Co2CuNi (Cmmm)

This crystal was modelled from Co2PdNi (Cmmm; itself made from Co by substitution) by replacing Pd by Cu.

Method
We optimised the atoms and lattice with plane-wave PBEsol in VASP, keeping the symmetry. We then ran revTPSS (VASP) on the result. For comparison we relaxed it with the machine-learned potential MACE-MPA-0.

Computing times, on virtual CPUs of a shared server
Method | k-points | One run
PBEsol (VASP) | 8×8×13 | 3 min on 1 CPU
revTPSS (VASP) | 8×8×13 | 5.9 min on 6 CPUs
MACE-MPA-0 | n/a | under 1 s on 1 CPU
One run is the wall time to compute the 4-atom cell from scratch, at fixed geometry with those k-points, plus any analysis of its bands, orbitals and charges, which differs between methods.

The density of states is a broadened average over interpolated bands, and can be 20% or more from the value at the Fermi level itself. The Fermi velocity is from interpolated bands, which at times puts it 10 to 20% too low. Bulk Co2CuNi was computed with parallel spins. At its relaxed geometry under PBEsol, the lower of two antiparallel starts ends about 65 meV per magnetic atom higher, and no other order was tried.

Structure
The crystal is orthorhombic, Cmmm (No. 65), with a = 4.857 Å, b = 7.207 Å, c = 2.427 Å. Its sites are Co 4f (1/4, 1/4, 1/2); Ni 2b (0, 1/2, 0); Cu 2a (0, 0, 0).

Properties
Property | PBEsol | MACE-MPA-0 | revTPSS
Formation energy (eV/atom) | 0.108 | 0.103 | n/a
Spin moment per atom (μB) | 0.95 | n/a | 0.99
Volume per atom (Å³) | 10.62 | 11.20 | n/a
Bulk modulus (GPa) | n/a | 200 | n/a
Density of states at E_F (states/eV per atom) | 1.18 | n/a | 0.98
Mean Fermi velocity (10⁵ m/s) | 2.6 | n/a | 2.9

It has no band gap in PBEsol, and the states at the Fermi level are mainly Co d and Ni d.

Stability
At 0 K, MACE-MPA-0 finds no imaginary vibration in a supercell of 64 atoms. In PBEsol it is unstable against its elements.